Relaxed structures: Zr2AlN

In Zr2AlN, every Al atom was replaced by Ti, V or Cr. Each began in the structure of Zr2AlN, and the atoms and the lattice relaxed within its symmetry.

Zr2VN (P63/mmc), held on the lattice of Zr2AlN, spin-polarized, relaxed in PBEsol (VASP):
{"group": "P6_3/mmc", "cell": {"a": 3.223, "c": 14.315}, "sites": [["N", "2a", 0, 0, 0], ["V", "2d", "1/3", "2/3", 0.75], ["Zr", "4f", "1/3", "2/3", 0.0922]]}
